Cubic MgCd3Po4 from first principles

MgCd3Po4 was built from BePo (F-43m) by replacing 25% of the Be by Mg in an ordered pattern, then replacing Be by Cd.

How was it computed?
Structure relaxed by HSE06 in our DFT code. Relaxed separately: r2SCAN (our DFT code) and the machine-learned potential PET-MAD-S 1.6+D3(BJ).

Computing times, on virtual CPUs of a shared AMD EPYC server
Method | k-points | One run
HSE06 (our DFT code) | 4×4×4 | 48 s on 8 CPUs
HSE06 (VASP) | 3×3×3 | not given
r2SCAN (our DFT code) | 4×4×4 | 55 s on 1 CPU
LAK (VASP) | 4×4×4 | not given
revM11 (VASP) | 3×3×3 | not given
PET-MAD-S 1.6+D3(BJ) | n/a | under 1 s on 1 CPU
One run is the wall time to compute the 8-atom cell from scratch, at fixed geometry with those k-points, plus any analysis of its bands, orbitals and charges, which differs between methods. Semilocal runs correct the energies, forces and stresses of HSE06 (VASP) for a coarse k-mesh, and a single run's time leaves them out.

Spin-orbit coupling splits the 6p bands of Po by 2 eV or more, so the gaps, masses and densities of states of a method without it are rough.

What does the calculation predict?
Property | HSE06 | r2SCAN | PET-MAD-S 1.6+D3(BJ)
Band gap (eV) | 0.56 | 0.36 | n/a
Formation energy (eV/atom) | −0.508 | −0.464 | −0.419
Volume per atom (Å³) | 38.12 | 38.08 | 37.01
Bulk modulus (GPa) | n/a | n/a | 37
Harmonic-mean electron mass (m_e) | n/a | 0.029 | n/a
Harmonic-mean hole mass (m_e) | n/a | 0.08 | n/a

In HSE06 the gap is direct; the valence edge is mainly Po p; the conduction edge is mainly Cd s and Po s. revM11 typically makes a semiconductor's gap 4.3 eV too wide. The hybrid revM11 in the program VASP disagrees on the band gap, giving 3.95 eV. All-electron PBEsol in the program FLEUR disagrees on the band gap, giving 0.00 eV.

What is known of its stability?
At 0 K, PBEsol in our DFT code finds no imaginary vibration at the zone centre.

Where are the atoms?
data_MgCd3Po4
_symmetry_space_group_name_H-M 'P-43m'
_symmetry_Int_Tables_number 215
_cell_length_a 6.731
_cell_length_b 6.731
_cell_length_c 6.731
_cell_angle_alpha 90
_cell_angle_beta 90
_cell_angle_gamma 90
loop_
_atom_site_label
_atom_site_fract_x
_atom_site_fract_y
_atom_site_fract_z
Mg1 0 0 0
Cd1 0 0.5 0.5
Po1 0.2475 0.2475 0.2475